Mg3Pt2AuGa3 (P-62m)

Mg3Pt2AuGa3 was derived from Mg3Pt2PdGa3 (P-62m) by replacing Pd by Au.

The geometry is from r2SCAN (our DFT code, 500 eV cutoff) under symmetry constraints. Values from PBEsol (our DFT code), the machine-learned potential PET-MAD-S 1.6 and AM05 (VASP) follow a separate relaxation.

Computing times, on virtual CPUs of a shared AMD EPYC server
Method | k-points | One run
r2SCAN (our DFT code) | 6×6×9 | 82 s on 1 CPU
r2SCAN (VASP) | 6×6×9 | not given
PBEsol (our DFT code) | 6×6×9 | 59 s on 1 CPU
AM05 (VASP) | 6×6×9 | not given
r2SCAN+SOC (our DFT code) | 6×6×9 | 87 s on 2 CPUs
HSEsol (our DFT code) | 6×6×9 | 81 s on 8 CPUs
HSE06 (our DFT code) | 6×6×9 | 79 s on 8 CPUs
PET-MAD-S 1.6 | n/a | under 1 s on 1 CPU
One run is the wall time to compute the 9-atom cell from scratch, at fixed geometry with those k-points, plus any analysis of its bands, orbitals and charges, which differs between methods.

The density of states is a broadened average over interpolated bands, and can be 20% or more from the value at the Fermi level itself.

Property | r2SCAN | PBEsol | PET-MAD-S 1.6 | AM05
Formation energy (eV/atom) | −0.620 | −0.590 | −0.633 | −0.568
Volume per atom (Å³) | 17.32 | 17.16 | 17.43 | 17.11
Bulk modulus (GPa) | n/a | n/a | 90 | n/a
Density of states at E_F (states/eV per atom) | 0.34 | 0.35 | n/a | 0.35
Highest phonon at Γ (cm⁻¹) | n/a | 244 | 230 | n/a

It has no band gap in r2SCAN. It has none in HSEsol or HSE06 either. With 7×7×12 k-points in place of 6×6×9, r2SCAN gives a density of states at E_F of 0.40 states/eV per atom. GAM in the program VASP has no result, as it relaxes the crystal to another structure.

At 0 K, PET-MAD-S 1.6 finds no imaginary vibration in a supercell of 72 atoms.

The crystal is hexagonal, P-62m (No. 189), with a = 6.900 Å, c = 3.779 Å. Its sites are Mg 3f (0, 0.4059, 0); Ga 3g (0, 0.7283, 1/2); Au 1a (0, 0, 0); Pt 2d (1/3, 2/3, 1/2).